Relaxed structures: MnAu4Zn3

In MnAu4Zn3, a fraction x of the Mn atoms was replaced by Fe. Every composition used one cell of 16 atoms with 2 of these sites, and the atoms and the lattice relaxed.

MnAu4Zn3 (P4/mmm), spin-polarized, not the ground state, relaxed in r2SCAN (VASP):
{"group": "P4/mmm", "cell": {"a": 3.165, "c": 12.683}, "sites": [["Au", "2h", 0.5, 0.5, 0.1299], ["Au", "2h", 0.5, 0.5, 0.3769], ["Mn", "1a", 0, 0, 0], ["Zn", "1b", 0, 0, 0.5], ["Zn", "2g", 0, 0, 0.2526]]}

MnAu4Zn3 (P4/mmm), spin-polarized, not the ground state, relaxed in PBEsol (VASP):
{"group": "P4/mmm", "cell": {"a": 3.137, "c": 12.533}, "sites": [["Au", "2h", 0.5, 0.5, 0.1265], ["Au", "2h", 0.5, 0.5, 0.3759], ["Mn", "1a", 0, 0, 0], ["Zn", "1b", 0, 0, 0.5], ["Zn", "2g", 0, 0, 0.2496]]}

MnFeAu8Zn6 (I4/mmm), spin-polarized, relaxed in PBEsol (VASP):
{"group": "I4/mmm", "cell": {"a": 4.258, "c": 26.895}, "sites": [["Au", "8g", 0, 0.5, 0.0625], ["Au", "8g", 0, 0.5, 0.1874], ["Fe", "2a", 0, 0, 0], ["Mn", "2b", 0, 0, 0.5], ["Zn", "4e", 0, 0, 0.1242], ["Zn", "4e", 0, 0, 0.2499], ["Zn", "4e", 0, 0, 0.3753]]}

FeAu4Zn3 (P4/mmm), spin-polarized, relaxed in r2SCAN (VASP):
{"group": "P4/mmm", "cell": {"a": 2.995, "c": 13.863}, "sites": [["Au", "2h", 0.5, 0.5, 0.1255], ["Au", "2h", 0.5, 0.5, 0.3748], ["Fe", "1a", 0, 0, 0], ["Zn", "1b", 0, 0, 0.5], ["Zn", "2g", 0, 0, 0.2494]]}

FeAu4Zn3 (P4/mmm), spin-polarized, relaxed in PBEsol (VASP):
{"group": "P4/mmm", "cell": {"a": 2.946, "c": 13.927}, "sites": [["Au", "2h", 0.5, 0.5, 0.1227], ["Au", "2h", 0.5, 0.5, 0.374], ["Fe", "1a", 0, 0, 0], ["Zn", "1b", 0, 0, 0.5], ["Zn", "2g", 0, 0, 0.2473]]}
